Hexagonal MgCrN2 from first principles

MgCrN2 was built from MgMoN2 (P63/mmc) by replacing Mo by Cr.

Method
VASP relaxed the cell in r2SCAN, with PBE PAW potentials (N, Mg, Cr), a 520 eV cutoff, Gaussian smearing of 0.1 eV. That geometry also served for the hybrid HSE06 (VASP) and RPA@r2SCAN (VASP). A copy was also relaxed with PBEsol (VASP).

Computing times, on virtual CPUs of a shared Intel Xeon server
Method | k-points | One run
r2SCAN (VASP) | 16×16×4 | not given
r2SCAN (GPAW) | 16×16×4 | 2.9 min on 8 CPUs
PBEsol (VASP) | 16×16×4 | not given
SCAN (GPAW) | 16×16×4 | 5.1 min on 4 CPUs
r2SCAN-L (VASP) | 16×16×4 | not given
HSE06 (VASP) | 16×16×4 | not given
RPA@r2SCAN (VASP) | n/a | not given
PBEsol+DMFT (w2dynamics) | 16×16×4 | not given
One run is the wall time to compute the 8-atom cell from scratch, at fixed geometry with those k-points, plus any analysis of its bands, orbitals and charges, which differs between methods. HSE06 (VASP) takes its exact exchange from every second k-point along each axis. The RPA's time for a cell covers about twenty starts of its program, on the primitive cell and several k-meshes, which count as one run. DMFT's k-points and times are for primitive cells, which can have fewer atoms, and one run covers its bands and all the iterations of its loop.

The properties listed below are for a state with no moment on Cr. The RPA's numerical error is about 5 meV per atom in a crystal with a clear gap and 15 in one without, or at times three times that, so it doesn't resolve smaller differences. Its formation energies count from magnetic elements whose own energies can be 0.1 to 0.2 eV per atom off.

Structure
The crystal is hexagonal (P63/mmc). Its primitive cell in fractional coordinates:
a, b, c = 2.783, 2.783, 10.213 Å; α, β, γ = 90°, 90°, 120°
N 0.3333 0.6667 0.6334
N 0.6667 0.3333 0.3666
N 0.6667 0.3333 0.1334
N 0.3333 0.6667 0.8666
Mg 0 0 0
Mg 0 0 0.5
Cr 0.3333 0.6667 0.25
Cr 0.6667 0.3333 0.75

Mg has 6 N at 2.11 Å; Cr has 6 N at 2.00 Å.

Properties
Property | r2SCAN | HSE06 | PBEsol | RPA@r2SCAN
Band gap (eV) | 0.10 | 0.57 | 0.06 | n/a
Formation energy (eV/atom) | −0.826 | n/a | −0.900 | −0.764
Volume per atom (Å³) | 8.57 | n/a | 8.46 | n/a

Dynamical mean-field theory (PBEsol+DMFT in w2dynamics; U = 5.7 eV and J = 0.7 eV on Cr d; a static U of 6 eV on N p) describes the paramagnet at 600 K. Such results depend on U and J, and some true Mott insulators stay metals. The paramagnet is a semimetal, or has a gap too narrow to survive at this temperature. It has no large unscreened d moment.

Stability
At 0 K, the machine-learned potential PET-OMat-S finds no imaginary vibration in a supercell of 32 atoms.